Hexagonal Pd2InGa from first principles

The starting structure is a calculated one from the Alexandria database (agm002337797).

Method
The geometry is from r2SCAN (our DFT code, 500 eV cutoff) under symmetry constraints. Values from PBEsol (our DFT code) and the machine-learned potential PET-OMAD-S follow a separate relaxation.

Computing times, on virtual CPUs of a shared AMD EPYC server
Method | k-points | One run
r2SCAN (our DFT code) | 11×11×5 | 57 s on 1 CPU
r2SCAN (VASP) | 11×11×5 | not given
PBEsol (our DFT code) | 11×11×5 | 39 s on 1 CPU
r2SCAN+SOC (our DFT code) | 11×11×5 | 68 s on 2 CPUs
HSE06 (our DFT code) | 10×10×5 | 59 s on 12 CPUs
PET-OMAD-S | n/a | under 1 s on 1 CPU
One run is the wall time to compute the 8-atom cell from scratch, at fixed geometry with those k-points, plus any analysis of its bands, orbitals and charges, which differs between methods.

The density of states is a broadened average over interpolated bands, and can be 20% or more from the value at the Fermi level itself.

Structure
The crystal is hexagonal (P63/mmc). Its primitive cell in fractional coordinates:
a, b, c = 4.181, 4.181, 9.061 Å; α, β, γ = 90°, 90°, 120°
Ga 0 0 0
Ga 0 0 0.5
Pd 0.3333 0.6667 0.5911
Pd 0.6667 0.3333 0.4089
Pd 0.6667 0.3333 0.0911
Pd 0.3333 0.6667 0.9089
In 0.3333 0.6667 0.25
In 0.6667 0.3333 0.75

Stability
At 0 K, PBEsol finds no imaginary vibration at the zone centre.

Properties
Property | r2SCAN | PBEsol | PET-OMAD-S
Formation energy (eV/atom) | −0.608 | −0.596 | −0.585
Volume per atom (Å³) | 17.14 | 16.83 | 16.77
Bulk modulus (GPa) | n/a | 135 | 127
Density of states at E_F (states/eV per atom) | 0.26 | 0.28 | n/a
Shear modulus (GPa) | n/a | 47 | 45
Debye temperature from elasticity (K) | n/a | 285 | 278
Highest phonon at Γ (cm⁻¹) | n/a | 216 | 208

It has no band gap in r2SCAN. It has none in HSE06 either.